Relaxed structures: Sc3BiS2

Superlattices of Sc3BiS2 and Sc3BiSe2 were built with (100) interfaces. Each has n planes of S and then n of Se, and n was varied. Indices refer to the conventional cell of the ordered crystal (Immm). Each stands free: its atoms and lattice relaxed, so the two kinds of layer share one in-plane lattice. The two pure crystals are given unstrained, in the same structure.

Sc3BiSeS (Pmmm), 1 + 1 superlattice, unstable to distortion according to a learned potential, relaxed in PBEsol (VASP):
{"group": "Pmmm", "cell": {"a": 3.868, "b": 5.573, "c": 11.688}, "sites": [["Bi", "1a", 0, 0, 0], ["Bi", "1h", 0.5, 0.5, 0.5], ["S", "2t", 0.5, 0.5, 0.1596], ["Sc", "1d", 0.5, 0, 0.5], ["Sc", "1e", 0, 0.5, 0], ["Sc", "2r", 0, 0.5, 0.3061], ["Sc", "2s", 0.5, 0, 0.1818], ["Se", "2q", 0, 0, 0.3369]]}

Sc3BiSeS (Pmmn), 2 + 2 superlattice, relaxed in PBEsol (VASP):
{"group": "Pmmn", "origin": 2, "cell": {"a": 5.552, "b": 11.661, "c": 7.773}, "sites": [["Bi", "2a", 0.25, 0.25, 0.3838], ["Bi", "2a", 0.25, 0.25, 0.8673], ["S", "4e", 0.25, 0.5855, 0.8799], ["Sc", "2b", 0.25, 0.75, 0.1009], ["Sc", "2b", 0.25, 0.75, 0.6568], ["Sc", "4e", 0.25, 0.0575, 0.6336], ["Sc", "4e", 0.25, 0.0668, 0.1193], ["Se", "4e", 0.25, 0.5916, 0.3737]]}
